Relaxed structures: InGa3Te2Se2

In InGa3Te2Se2, one Te atom in 8 (next to 3 In) was replaced by Sb or I. All runs used one cell of 32 atoms, in which the atoms and the lattice relaxed.

InGa3Te2Se2 (P3m1), relaxed in PBE+D3(BJ):
{"group": "P3m1", "cell": {"a": 4.006, "c": 16.26}, "sites": [["Ga", "1a", 0, 0, 0.5884], ["Ga", "1b", "1/3", "2/3", 0.0784], ["Ga", "1b", "1/3", "2/3", 0.928], ["In", "1a", 0, 0, 0.4275], ["Se", "1a", 0, 0, 0.1437], ["Se", "1c", "2/3", "1/3", 0.6543], ["Te", "1a", 0, 0, 0.8481], ["Te", "1c", "2/3", "1/3", 0.3315]]}

Sb substituting for Te (next to 3 In) in InGa3Te2Se2 (P3m1), 1 in 8, spin-polarized, relaxed in PBE+D3(BJ) (doubtful):
{"group": "P3m1", "cell": {"a": 7.926, "c": 16.507}, "sites": [["Ga", "1b", "1/3", "2/3", 0.0719], ["Ga", "1b", "1/3", "2/3", 0.9242], ["Ga", "1c", "2/3", "1/3", 0.4116], ["Ga", "3d", 0.166, 0.332, 0.4117], ["Ga", "3d", 0.3335, 0.1667, 0.0713], ["Ga", "3d", 0.3341, 0.1671, 0.9233], ["In", "1c", "2/3", "1/3", 0.5702], ["In", "3d", 0.1561, 0.3123, 0.5701], ["Sb", "1a", 0, 0, 0.682], ["Se", "1a", 0, 0, 0.3434], ["Se", "1c", "2/3", "1/3", 0.8568], ["Se", "3d", 0.1671, 0.3341, 0.8577], ["Se", "3d", 0.5001, 0.0003, 0.3455], ["Te", "1c", "2/3", "1/3", 0.1514], ["Te", "3d", 0.0038, 0.5019, 0.6653], ["Te", "3d", 0.1665, 0.333, 0.1514]]}

I substituting for Te (next to 3 In) in InGa3Te2Se2 (P3m1), 1 in 8, relaxed in PBE+D3(BJ):
{"group": "P3m1", "cell": {"a": 7.991, "c": 16.389}, "sites": [["Ga", "1b", "1/3", "2/3", 0.0734], ["Ga", "1b", "1/3", "2/3", 0.924], ["Ga", "1c", "2/3", "1/3", 0.4089], ["Ga", "3d", 0.167, 0.3339, 0.4068], ["Ga", "3d", 0.3332, 0.1666, 0.9249], ["Ga", "3d", 0.3336, 0.1668, 0.0742], ["I", "1a", 0, 0, 0.664], ["In", "1c", "2/3", "1/3", 0.5694], ["In", "3d", 0.1803, 0.3607, 0.5677], ["Se", "1a", 0, 0, 0.3442], ["Se", "1c", "2/3", "1/3", 0.8591], ["Se", "3d", 0.1664, 0.3328, 0.859], ["Se", "3d", 0.5006, 0.0013, 0.3433], ["Te", "1c", "2/3", "1/3", 0.1541], ["Te", "3d", 0.1669, 0.3339, 0.1535], ["Te", "3d", 0.5027, 0.0055, 0.6715]]}
